Crystal record: LiCuSi4P6 (Cm)

LiCuSi4P6 was built from CuSi2P3 (Imm2) by replacing 50% of the Cu by Li in an ordered pattern.

We optimised the atoms and lattice with plane-wave r2SCAN in our DFT code, keeping the symmetry. For comparison we relaxed it with the hybrid HSE06 (our DFT code) and PBEsol (our DFT code).

Computing times, on virtual CPUs of a shared AMD EPYC server
Method | k-points | One run
r2SCAN (our DFT code) | 5×5×4 | 67 s on 1 CPU
PBEsol (our DFT code) | 5×5×4 | 47 s on 1 CPU
TM (VASP) | 5×5×4 | not given
r2SCAN+rVV10 (our DFT code) | 5×5×4 | 53 s on 1 CPU
r2SCANh (our DFT code) | 3×3×3 | 97 s on 1 CPU
HSE06 (our DFT code) | 3×3×3 | 63 s on 1 CPU
One run is the wall time to compute the 12-atom cell from scratch, at fixed geometry with those k-points, plus any analysis of its bands, orbitals and charges, which differs between methods. Semilocal runs correct the energies, forces and stresses of r2SCANh (our DFT code) and HSE06 (our DFT code) for a coarse k-mesh, and a single run's time leaves them out.

The formation energy's elemental references include orthorhombic P. The HSE06 k-mesh is coarse, which can put its gap about 0.1 eV off.

data_LiCuSi4P6
_symmetry_space_group_name_H-M 'Cm'
_symmetry_Int_Tables_number 8
_cell_length_a 6.512
_cell_length_b 11.138
_cell_length_c 6.51
_cell_angle_alpha 90
_cell_angle_beta 111.44
_cell_angle_gamma 90
loop_
_atom_site_label
_atom_site_fract_x
_atom_site_fract_y
_atom_site_fract_z
Si1 0.4952 0.3353 0.5054
Si2 0.4933 0.1624 0.0056
P1 0.385 0 0.1268
P2 0.8756 0 0.6139
P3 0.3676 0.3249 0.1298
P4 0.3752 0.1665 0.6267
Li1 0.9989 0 0.0001
Cu1 0.4995 0 0.5031

Property | r2SCAN | HSE06 | PBEsol
Band gap (eV) | 0.12 | 0.53 | 0.00
Formation energy (eV/atom) | −0.315 | −0.306 | −0.263
Volume per atom (Å³) | 18.31 | 18.32 | 18.12
Bulk modulus (GPa) | n/a | n/a | 86
Harmonic-mean electron mass (m_e) | n/a | 0.335 | n/a
Harmonic-mean hole mass (m_e) | n/a | 0.55 | n/a

The r2SCAN gap is so narrow that the bands may be crossed or inverted.

At 0 K, r2SCAN finds no imaginary vibration at the zone centre. Its r2SCAN energy of mixing from CuSi2P3 and LiSi2P3 in the Imm2 structure is +6 meV/atom.